V2MnIr9 (P4/mmm)

V2MnIr9 was derived from V2CrCo9 (P4/mmm) by replacing Co by Ir, then replacing Cr by Mn.

How was it computed?
The geometry is from r2SCAN (500 eV cutoff) under symmetry constraints. Values from the hybrid HSE06 and PBEsol follow a separate relaxation.

Computing times, on virtual CPUs of a shared AMD EPYC server
Method | k-points | One run
r2SCAN | 8×8×3 | 2.6 min on 1 CPU
PBEsol | 8×8×3 | 90 s on 1 CPU
r2SCAN (second run) | 8×8×3 | 1.7 min on 1 CPU
HSEsol | 8×8×3 | 3.2 min on 16 CPUs
HSE06 | 8×8×3 | 2 min on 16 CPUs
PBEsol+DMFT (w2dynamics) | 10×10×4 | not given
One run is the wall time to compute the 12-atom cell from scratch, at fixed geometry with those k-points, plus any analysis of its bands, orbitals and charges, which differs between methods. DMFT's k-points and times are for primitive cells, which can have fewer atoms, and one run covers its bands and all the iterations of its loop.

r2SCAN tends to overstate a metal's moments. The formation energy's elemental references include antiferromagnetic fcc Mn. HSE06 tends to make a metal's bands too wide and its moments too large, so a GGA is often nearer to measurement. Bulk V2MnIr9 was computed with parallel spins. At its relaxed geometry under PBEsol, the lower of two antiparallel starts ends about 15 meV per magnetic atom lower, so the moment, gap and stability given are not the ground state's. That test may not hold for r2SCAN, which finds much larger moments.

What does the calculation predict?
Method | Formation energy (eV/atom) | Spin moment per atom (μB) | Volume per atom (Å³) | Bulk modulus (GPa)
r2SCAN | −0.450 | 0.28 | 13.88 | 322
HSE06 | −0.485 | 0.29 | 13.76 | n/a
PBEsol | −0.382 | 0.23 | 13.62 | 339

It has no band gap in r2SCAN, and the states at the Fermi level are mainly Ir d. It has none in HSEsol or HSE06 either. Dynamical mean-field theory (PBEsol+DMFT in w2dynamics; U = 6 eV and J = 0.76 eV on Mn d; U = 4.9 eV and J = 0.64 eV on V d) describes the paramagnet at 600 K. Such results depend on U and J. The paramagnet is a metal whose carriers scatter off the localised d electrons of Mn, so no mass enhancement is given. It has unscreened d moments of up to 3.0 μB.

What is known of its stability?
At 0 K, PBEsol finds no imaginary vibration at the zone centre.

Where are the atoms?
data_V2MnIr9
_symmetry_space_group_name_H-M 'P4/mmm'
_symmetry_Int_Tables_number 123
_cell_length_a 3.816
_cell_length_b 3.816
_cell_length_c 11.445
_cell_angle_alpha 90
_cell_angle_beta 90
_cell_angle_gamma 90
loop_
_atom_site_label
_atom_site_fract_x
_atom_site_fract_y
_atom_site_fract_z
V1 0 0 0.3295
Mn1 0 0 0
Ir1 0.5 0.5 0
Ir2 0 0.5 0.5
Ir3 0.5 0.5 0.3347
Ir4 0 0.5 0.1713